Relaxed structures: MgAg2In

In MgAg2In, every Ag atom was replaced by Li or Ni. Each began in the structure of MgAg2In, and the atoms and the lattice relaxed within its symmetry.

MgAg2In (Fm-3m), relaxed in PBEsol (VASP):
{"group": "Fm-3m", "cell": {"a": 6.637}, "sites": [["Ag", "8c", 0.25, 0.25, 0.25], ["In", "4a", 0, 0, 0], ["Mg", "4b", 0, 0, 0.5]]}

MgLi2In (Fm-3m), relaxed in PBEsol (VASP):
{"group": "Fm-3m", "cell": {"a": 6.629}, "sites": [["In", "4a", 0, 0, 0], ["Li", "8c", 0.25, 0.25, 0.25], ["Mg", "4b", 0, 0, 0.5]]}

MgNi2In (Fm-3m), relaxed in PBEsol (VASP):
{"group": "Fm-3m", "cell": {"a": 6.099}, "sites": [["In", "4a", 0, 0, 0], ["Mg", "4b", 0, 0, 0.5], ["Ni", "8c", 0.25, 0.25, 0.25]]}

MgNi2In (Fm-3m), held on the lattice of MgAg2In, spin-polarized, relaxed in PBEsol (VASP):
{"group": "Fm-3m", "cell": {"a": 6.637}, "sites": [["In", "4a", 0, 0, 0], ["Mg", "4b", 0, 0, 0.5], ["Ni", "8c", 0.25, 0.25, 0.25]]}

MgNi2In (Fm-3m), held on the lattice of MgAg2In, spin-polarized, relaxed in PBE (Quantum ESPRESSO):
{"group": "Fm-3m", "cell": {"a": 6.762}, "sites": [["In", "4a", 0, 0, 0], ["Mg", "4b", 0, 0, 0.5], ["Ni", "8c", 0.25, 0.25, 0.25]]}
